Relaxed structures: Cd3Zn2Se2Te3

In Cd3Zn2Se2Te3, every Cd atom was replaced by Mg or Hg. Each began in the structure of Cd3Zn2Se2Te3, and the atoms and the lattice relaxed within its symmetry.

Mg3Zn2Se2Te3 (Imm2), relaxed in HSE06 (our DFT code):
{"group": "Imm2", "cell": {"a": 4.327, "b": 4.346, "c": 30.892}, "sites": [["Mg", "2a", 0, 0, 0.1854], ["Mg", "2a", 0, 0, 0.4074], ["Mg", "2a", 0, 0, 0.7962], ["Se", "2b", 0, 0.5, 0.1394], ["Se", "2b", 0, 0.5, 0.5554], ["Te", "2b", 0, 0.5, 0.3522], ["Te", "2b", 0, 0.5, 0.7411], ["Te", "2b", 0, 0.5, 0.9633], ["Zn", "2a", 0, 0, 0.0126], ["Zn", "2a", 0, 0, 0.5971]]}

Hg3Zn2Se2Te3 (Imm2), relaxed in HSE06 (our DFT code):
{"group": "Imm2", "cell": {"a": 4.393, "b": 4.4, "c": 31.159}, "sites": [["Hg", "2b", 0, 0.5, 0.1852], ["Hg", "2b", 0, 0.5, 0.4093], ["Hg", "2b", 0, 0.5, 0.7971], ["Se", "2a", 0, 0, 0.1355], ["Se", "2a", 0, 0, 0.5546], ["Te", "2a", 0, 0, 0.3532], ["Te", "2a", 0, 0, 0.7411], ["Te", "2a", 0, 0, 0.9654], ["Zn", "2b", 0, 0.5, 0.0133], ["Zn", "2b", 0, 0.5, 0.5953]]}

Hg3Zn2Se2Te3 (Imm2), relaxed in LDA (CP2K):
{"group": "Imm2", "cell": {"a": 4.316, "b": 4.336, "c": 30.695}, "sites": [["Hg", "2a", 0, 0, 0.1837], ["Hg", "2a", 0, 0, 0.4101], ["Hg", "2a", 0, 0, 0.7968], ["Se", "2b", 0, 0.5, 0.1343], ["Se", "2b", 0, 0.5, 0.555], ["Te", "2b", 0, 0.5, 0.3537], ["Te", "2b", 0, 0.5, 0.7405], ["Te", "2b", 0, 0.5, 0.9669], ["Zn", "2a", 0, 0, 0.0142], ["Zn", "2a", 0, 0, 0.5948]]}

Mg3Zn2Se2Te3 (Imm2), held on the lattice of Cd3Zn2Se2Te3, relaxed in r2SCAN (our DFT code):
{"group": "Imm2", "cell": {"a": 4.37, "b": 4.39, "c": 31.088}, "sites": [["Mg", "2a", 0, 0, 0.1847], ["Mg", "2a", 0, 0, 0.408], ["Mg", "2a", 0, 0, 0.7961], ["Se", "2b", 0, 0.5, 0.1385], ["Se", "2b", 0, 0.5, 0.5555], ["Te", "2b", 0, 0.5, 0.3524], ["Te", "2b", 0, 0.5, 0.7407], ["Te", "2b", 0, 0.5, 0.9642], ["Zn", "2a", 0, 0, 0.0131], ["Zn", "2a", 0, 0, 0.5967]]}

Mg3Zn2Se2Te3 (Imm2), held on the lattice of Cd3Zn2Se2Te3, relaxed in PBEsol (our DFT code):
{"group": "Imm2", "cell": {"a": 4.335, "b": 4.354, "c": 30.785}, "sites": [["Mg", "2a", 0, 0, 0.1843], ["Mg", "2a", 0, 0, 0.4084], ["Mg", "2a", 0, 0, 0.7962], ["Se", "2b", 0, 0.5, 0.1378], ["Se", "2b", 0, 0.5, 0.5555], ["Te", "2b", 0, 0.5, 0.3526], ["Te", "2b", 0, 0.5, 0.7405], ["Te", "2b", 0, 0.5, 0.9649], ["Zn", "2a", 0, 0, 0.0134], ["Zn", "2a", 0, 0, 0.5964]]}

Mg3Zn2Se2Te3 (Imm2), held on the lattice of Cd3Zn2Se2Te3, relaxed in HSE06 (our DFT code):
{"group": "Imm2", "cell": {"a": 4.382, "b": 4.4, "c": 31.195}, "sites": [["Mg", "2b", 0, 0.5, 0.1854], ["Mg", "2b", 0, 0.5, 0.4074], ["Mg", "2b", 0, 0.5, 0.7963], ["Se", "2a", 0, 0, 0.1393], ["Se", "2a", 0, 0, 0.5553], ["Te", "2a", 0, 0, 0.3522], ["Te", "2a", 0, 0, 0.7411], ["Te", "2a", 0, 0, 0.9633], ["Zn", "2b", 0, 0.5, 0.0125], ["Zn", "2b", 0, 0.5, 0.597]]}

Mg3Zn2Se2Te3 (Imm2), held on the lattice of Cd3Zn2Se2Te3, relaxed in LDA (CP2K):
{"group": "Imm2", "cell": {"a": 4.308, "b": 4.326, "c": 30.563}, "sites": [["Mg", "2a", 0, 0, 0.184], ["Mg", "2a", 0, 0, 0.4087], ["Mg", "2a", 0, 0, 0.7962], ["Se", "2b", 0, 0.5, 0.1371], ["Se", "2b", 0, 0.5, 0.5555], ["Te", "2b", 0, 0.5, 0.3528], ["Te", "2b", 0, 0.5, 0.7404], ["Te", "2b", 0, 0.5, 0.9654], ["Zn", "2a", 0, 0, 0.0138], ["Zn", "2a", 0, 0, 0.5961]]}
